Relaxed structures: K2ThAu2Te4

One point defect at a time was put into K2ThAu2Te4: Th vacancy; Au-on-Th antisite. The perfect cell has 36 atoms. Its lattice was held, and the atoms relaxed.

K2ThAu2Te4 (C2/m), relaxed in PBEsol:
{"group": "C2/m", "cell": {"a": 16.772, "b": 4.541, "c": 8.195, "beta": 110.62}, "sites": [["Au", "4i", 0.1333, 0.5, 0.2238], ["K", "4i", 0.1392, 0, 0.5712], ["Te", "4i", 0.025, 0.5, 0.7558], ["Te", "4i", 0.2046, 0, 0.1631], ["Th", "2a", 0, 0, 0]]}

A neutral Th vacancy in K2ThAu2Te4 (C2/m), 36-atom cell, relaxed in PBEsol:
{"group": "C2/m", "cell": {"a": 16.389, "b": 9.081, "c": 16.772, "beta": 110.62}, "sites": [["Au", "4i", 0.1109, 0, 0.6336], ["Au", "4i", 0.1132, 0.5, 0.6339], ["Au", "8j", 0.0922, 0.2356, 0.1273], ["K", "4i", 0.2116, 0, 0.8623], ["K", "4i", 0.2245, 0.5, 0.8628], ["K", "8j", 0.2125, 0.2521, 0.3574], ["Te", "4i", 0.07, 0.5, 0.2018], ["Te", "4i", 0.0732, 0, 0.2133], ["Te", "4i", 0.122, 0, 0.475], ["Te", "4i", 0.1228, 0.5, 0.4754], ["Te", "8j", 0.0792, 0.2512, 0.7038], ["Te", "8j", 0.1264, 0.2507, 0.9833], ["Th", "2b", 0, 0.5, 0], ["Th", "4h", 0, 0.2506, 0.5]]}

A neutral Au-on-Th antisite in K2ThAu2Te4 (C2/m), 36-atom cell, relaxed in PBEsol:
36
Lattice="0 9.081 0 4.0919 4.5405 -7.0998 -14.7422 4.5405 -5.8572" pbc="T T T"
Te -7.855 13.668 -11.684
Te -7.683 9.035 -11.014
Te -11.314 11.324 -10.961
Te -11.29 15.913 -10.971
K -1.535 6.871 -8.685
K -1.552 11.231 -8.697
Te -4.6 9.063 -8.482
Te -4.58 13.604 -8.485
Te 0.893 13.56 -8.369
K -10.801 9.12 -8.176
K -10.933 13.565 -7.967
Te -13.505 6.801 -7.85
Te -8.142 6.796 -7.89
Te -8.123 11.345 -7.887
Au 1.874 6.783 -7.301
Au 1.819 11.285 -7.254
Au -7.624 9.065 -6.527
Au -7.655 13.613 -6.514
Th -5.294 6.789 -6.412
Th -5.288 11.34 -6.41
Au -2.928 4.526 -6.329
Au -2.984 9.064 -6.279
Au -12.953 11.728 -5.366
Au -12.899 6.492 -5.186
K 0.351 9.067 -5.006
Te -2.436 11.344 -4.951
Te -2.45 6.783 -4.945
K 0.382 4.538 -4.787
Te -6.014 4.523 -4.352
Te -6.005 9.064 -4.346
K -9.206 6.859 -4.199
K -9.16 11.286 -4.189
Te 0.799 7.028 -1.998
Au -0.627 9.461 -1.749
Te -2.75 4.504 -1.63
Th -0.008 4.537 -0.059
